Relaxed structures: CaMgYZn

Films of CaMgYZn with (110) faces were cut to different thicknesses. Each has the bulk's composition, and bare surfaces. The in-plane lattice was held at the bulk's, and all atoms relaxed.

The (110) surface of CaMgYZn (F-43m), 5.2 Å film, relaxed in r2SCAN:
8
Lattice="7.4567 0 0 0 5.2727 0 0 0 15.6045" pbc="T T F"
Ca 3.603 2.636 6.04
Mg 6.052 0 6.19
Zn 1.448 0 6.816
Y 0.082 2.636 7.196
Y 3.81 0 8.408
Zn 5.177 2.636 8.788
Mg 2.323 2.636 9.414
Ca 7.331 0 9.564

The (110) surface of CaMgYZn (F-43m), 5.2 Å film, relaxed in PBEsol:
8
Lattice="7.3667 0 0 0 5.209 0 0 0 15.6045" pbc="T T F"
Ca 3.552 2.605 6.065
Mg 5.973 0 6.188
Zn 1.436 0 6.823
Y 0.089 2.605 7.199
Y 3.773 0 8.406
Zn 5.119 2.605 8.781
Mg 2.29 2.605 9.416
Ca 7.235 0 9.539

The (110) surface of CaMgYZn (F-43m), 5.2 Å film, relaxed in r2SCAN+SOC:
8
Lattice="7.4564 0 0 0 5.2725 0 0 0 15.6045" pbc="T T F"
Ca 3.603 2.636 6.039
Mg 6.052 0 6.191
Zn 1.448 0 6.817
Y 0.082 2.636 7.197
Y 3.81 0 8.408
Zn 5.176 2.636 8.787
Mg 2.324 2.636 9.414
Ca 7.331 0 9.565

The (110) surface of CaMgYZn (F-43m), 7.8 Å film, relaxed in r2SCAN:
12
Lattice="7.4567 0 0 0 5.2727 0 0 0 18.209" pbc="T T F"
Mg 5.692 0 6.22
Ca 3.699 2.636 6.301
Y 7.443 2.636 6.751
Zn 1.779 0 6.87
Y 3.843 0 9.104
Ca 7.336 0 9.104
Mg 2.054 2.636 9.104
Zn 5.467 2.636 9.104
Zn 1.779 0 11.339
Y 7.443 2.636 11.458
Ca 3.699 2.636 11.908
Mg 5.692 0 11.989

The (110) surface of CaMgYZn (F-43m), 7.8 Å film, relaxed in PBEsol:
12
Lattice="7.3667 0 0 0 5.209 0 0 0 18.209" pbc="T T F"
Mg 5.62 0 6.275
Ca 3.643 2.605 6.332
Y 0.002 2.605 6.755
Zn 1.758 0 6.876
Y 3.783 0 9.104
Ca 7.254 0 9.104
Mg 2.018 2.605 9.104
Zn 5.413 2.605 9.104
Zn 1.758 0 11.333
Y 0.002 2.605 11.454
Mg 5.62 0 11.934
Ca 3.643 2.605 11.877

The (110) surface of CaMgYZn (F-43m), 7.8 Å film, relaxed in r2SCAN+SOC:
12
Lattice="7.4564 0 0 0 5.2725 0 0 0 18.209" pbc="T T F"
Mg 5.691 0 6.219
Ca 3.697 2.636 6.301
Y 7.443 2.636 6.751
Zn 1.779 0 6.868
Y 3.844 0 9.104
Ca 7.337 0 9.104
Mg 2.055 2.636 9.104
Zn 5.465 2.636 9.104
Zn 1.779 0 11.341
Y 7.443 2.636 11.457
Ca 3.697 2.636 11.908
Mg 5.691 0 11.99

The (110) surface of CaMgYZn (F-43m), 10.4 Å film, relaxed in r2SCAN:
16
Lattice="7.4567 0 0 0 5.2727 0 0 0 20.8134" pbc="T T F"
Mg 5.744 0 6.247
Ca 3.685 2.636 6.302
Y 0.013 2.636 6.641
Zn 1.7 0 6.752
Y 3.803 0 8.941
Zn 5.526 2.636 8.975
Mg 1.928 2.636 9.05
Ca 7.428 0 9.156
Ca 3.699 2.636 11.658
Zn 1.798 0 11.839
Mg 5.657 0 11.763
Y 0.074 2.636 11.873
Zn 5.428 2.636 14.061
Y 3.741 0 14.173
Ca 7.414 0 14.512
Mg 2.015 2.636 14.566

The (110) surface of CaMgYZn (F-43m), 10.4 Å film, relaxed in PBEsol:
16
Lattice="7.3667 0 0 0 5.209 0 0 0 20.8134" pbc="T T F"
Mg 5.677 0 6.284
Ca 3.634 2.605 6.351
Y 0.017 2.605 6.7
Zn 1.683 0 6.783
Y 3.759 0 8.945
Zn 5.45 2.605 8.991
Mg 1.91 2.605 9.086
Ca 7.338 0 9.159
Mg 5.593 0 11.728
Ca 3.655 2.605 11.655
Zn 1.767 0 11.823
Y 0.075 2.605 11.869
Zn 5.366 2.605 14.03
Y 3.7 0 14.114
Ca 7.317 0 14.462
Mg 1.993 2.605 14.529

The (110) surface of CaMgYZn (F-43m), 10.4 Å film, relaxed in r2SCAN+SOC:
16
Lattice="7.4564 0 0 0 5.2725 0 0 0 20.8134" pbc="T T F"
Mg 5.744 0 6.243
Ca 3.686 2.636 6.303
Y 0.012 2.636 6.643
Zn 1.699 0 6.754
Y 3.803 0 8.941
Zn 5.527 2.636 8.98
Mg 1.927 2.636 9.052
Ca 7.427 0 9.155
Ca 3.698 2.636 11.658
Zn 1.799 0 11.833
Mg 5.656 0 11.762
Y 0.074 2.636 11.872
Zn 5.427 2.636 14.06
Y 3.74 0 14.171
Ca 7.415 0 14.51
Mg 2.016 2.636 14.571
